Relaxed structures: RhNi4Cu4

Films of RhNi4Cu4 were cut with (100) or (110) faces. Each has the bulk's composition, and bare surfaces. Indices refer to the conventional cell of the ordered crystal (I4/mmm). The in-plane lattice was held at the bulk's, and all atoms relaxed.

RhNi4Cu4 (I4/mmm), spin-polarized, relaxed in r2SCAN:
{"group": "I4/mmm", "cell": {"a": 7.553, "c": 3.58}, "sites": [["Cu", "8i", 0, 0.3353, 0], ["Ni", "8h", 0.1666, 0.1666, 0.5], ["Rh", "2a", 0, 0, 0]]}

RhNi4Cu4 (I4/mmm), spin-polarized, relaxed in r2SCAN+rVV10:
{"group": "I4/mmm", "cell": {"a": 7.524, "c": 3.565}, "sites": [["Cu", "8i", 0, 0.3354, 0], ["Ni", "8h", 0.167, 0.167, 0.5], ["Rh", "2a", 0, 0, 0]]}

The (100) surface of RhNi4Cu4 (I4/mmm), 7.6 Å film, spin-polarized, relaxed in r2SCAN:
18
Lattice="3.5806 0 0 0 7.5527 0 0 0 19.3119" pbc="T T F"
Cu 0 0 6.616
Ni 0 2.502 6.631
Ni 0 5.05 6.631
Rh 1.79 3.776 7.65
Cu 1.79 1.23 7.771
Cu 1.79 6.323 7.771
Ni 0 2.509 9.015
Ni 0 5.044 9.015
Cu 0 0 9.074
Cu 1.79 3.776 10.238
Ni 1.79 1.268 10.297
Ni 1.79 6.285 10.297
Cu 0 2.547 11.541
Cu 0 5.006 11.541
Rh 0 0 11.662
Ni 1.79 1.274 12.681
Cu 1.79 3.776 12.696
Ni 1.79 6.279 12.681

The (100) surface of RhNi4Cu4 (I4/mmm), 7.6 Å film, spin-polarized, relaxed in PBEsol:
18
Lattice="3.5185 0 0 0 7.5514 0 0 0 19.3119" pbc="T T F"
Cu 0 0 6.579
Ni 0 2.505 6.611
Ni 0 5.046 6.611
Rh 1.759 3.776 7.691
Cu 1.759 1.237 7.763
Cu 1.759 6.314 7.763
Cu 0 0 9.047
Ni 0 2.513 9.026
Ni 0 5.039 9.026
Ni 1.759 1.263 10.286
Cu 1.759 3.776 10.265
Ni 1.759 6.288 10.286
Cu 0 2.539 11.549
Cu 0 5.013 11.549
Rh 0 0 11.621
Ni 1.759 1.271 12.7
Cu 1.759 3.776 12.733
Ni 1.759 6.281 12.7

The (100) surface of RhNi4Cu4 (I4/mmm), 7.6 Å film, spin-polarized, relaxed in r2SCAN+rVV10:
18
Lattice="3.5647 0 0 0 7.5238 0 0 0 19.3119" pbc="T T F"
Cu 0 0 6.616
Ni 0 2.491 6.632
Ni 0 5.033 6.632
Rh 1.782 3.762 7.66
Cu 1.782 1.225 7.777
Cu 1.782 6.299 7.777
Ni 0 2.5 9.017
Ni 0 5.024 9.017
Cu 0 0 9.073
Cu 1.782 3.762 10.239
Ni 1.782 1.262 10.295
Ni 1.782 6.261 10.295
Cu 0 2.537 11.535
Cu 0 4.986 11.535
Rh 0 0 11.652
Ni 1.782 1.271 12.68
Cu 1.782 3.762 12.696
Ni 1.782 6.253 12.68

The (110) surface of RhNi4Cu4 (I4/mmm), 10.7 Å film, spin-polarized, relaxed in r2SCAN:
18
Lattice="3.5806 0 0 -1.7903 5.3406 0 0 0 21.9263" pbc="T T F"
Cu 1.79 1.825 6.53
Cu 0 3.515 6.53
Ni 0 0 6.605
Rh 1.79 0 8.264
Ni 0 1.78 8.29
Ni 1.79 3.561 8.29
Ni 0 0 10.081
Cu 1.79 1.787 10.083
Cu 0 3.554 10.083
Ni 1.79 0 11.845
Cu 0 1.787 11.844
Cu 1.79 3.554 11.844
Ni 1.79 1.78 13.636
Ni 0 3.561 13.636
Rh 0 0 13.663
Ni 1.79 0 15.321
Cu 0 1.825 15.396
Cu 1.79 3.515 15.396

The (110) surface of RhNi4Cu4 (I4/mmm), 10.7 Å film, spin-polarized, relaxed in PBEsol:
18
Lattice="3.5185 0 0 -1.7593 5.3397 0 0 0 21.9263" pbc="T T F"
Cu 1.759 1.81 6.525
Cu 0 3.53 6.525
Ni 0 0 6.59
Rh 1.759 0 8.272
Ni 0 1.8 8.291
Ni 1.759 3.54 8.291
Ni 0 0 10.084
Cu 1.759 1.782 10.082
Cu 0 3.558 10.082
Ni 1.759 0 11.842
Cu 0 1.782 11.845
Cu 1.759 3.558 11.845
Ni 1.759 1.8 13.635
Ni 0 3.54 13.635
Rh 0 0 13.655
Ni 1.759 0 15.337
Cu 0 1.81 15.401
Cu 1.759 3.53 15.401

The (110) surface of RhNi4Cu4 (I4/mmm), 10.7 Å film, spin-polarized, relaxed in r2SCAN+rVV10:
18
Lattice="3.5647 0 0 -1.7824 5.3201 0 0 0 21.9263" pbc="T T F"
Cu 1.782 1.816 6.536
Cu 0 3.504 6.536
Ni 0 0 6.609
Rh 1.782 0 8.272
Ni 0 1.777 8.298
Ni 1.782 3.543 8.298
Ni 0 0 10.085
Cu 1.782 1.78 10.086
Cu 0 3.54 10.086
Ni 1.782 0 11.841
Cu 0 1.78 11.84
Cu 1.782 3.54 11.84
Ni 1.782 1.777 13.628
Ni 0 3.543 13.628
Rh 0 0 13.654
Ni 1.782 0 15.317
Cu 0 1.816 15.39
Cu 1.782 3.504 15.39
